Hf2Mn3Al (P63/mmc)

The starting structure is that of Zr2Fe3Al (P63/mmc), with Fe replaced by Mn, and Zr replaced by Hf.

VASP relaxed the atoms and the lattice in PBE, with PBE PAW potentials (Al, Mn_pv, Hf_pv), a 520 eV cutoff, Gaussian smearing of 0.1 eV and 6×6×3 k-points along the computed cell's own vectors. The spins are collinear and spin–orbit coupling is left out, so no moment has an orbital part. An atom's moment is the part within a sphere round it, so the atoms' moments needn't add up to the cell's.

Computing times, on virtual CPUs of a shared Intel Xeon server
Method | k-points | Work | Runs | Total CPU time
PBE (VASP) | 6×6×3 | 1 cell of 12 atoms, relaxed | 6 | 2.6 h
A total includes any relaxation, mostly from another method's geometry, and further runs for band edges, spin states, other properties or references, whose cells and meshes can differ.

The PBE formation energy is against the pure elements, each relaxed by the same method, and has no fitted corrections. In a test on known compounds, such values lay typically 0.05 eV per atom from measured enthalpies, and over 0.18 in one case of ten. It doesn't show whether the crystal is stable against other compounds.

The crystal is hexagonal, P63/mmc (No. 194), with a = 4.964 Å, c = 8.227 Å. These and the sites are of the conventional cell, and the computed one has 12 atoms.

Element | Site | Position | Spin moment in PBE (μB)
Al | 2a | 0, 0, 0 | 0.00
Mn | 6h | 0.3521, 0.1760, 1/4 | 0.00
Hf | 4f | 1/3, 2/3, 0.0675 | 0.00

Property | Method and value
Net spin moment of the 12-atom cell | PBE gives 0.00 μB
Formation energy | PBE gives −0.323 eV/atom
Volume | PBE gives 14.63 Å³ per atom

In PBE the state given has no atom with a moment of 0.1 μB or more, and no gap or one of under 0.1 eV. Its spins started with sizes of 4 μB on Mn. The crystal was first relaxed from a start with parallel spins, and two other patterns of signs were then tried at that geometry. Both ended with much the same moments as the first. An order that wasn't tried may lie lower. The relaxation kept the symmetry of the atoms and their starting spins. Any distortions of under 0.02 Å were then averaged out.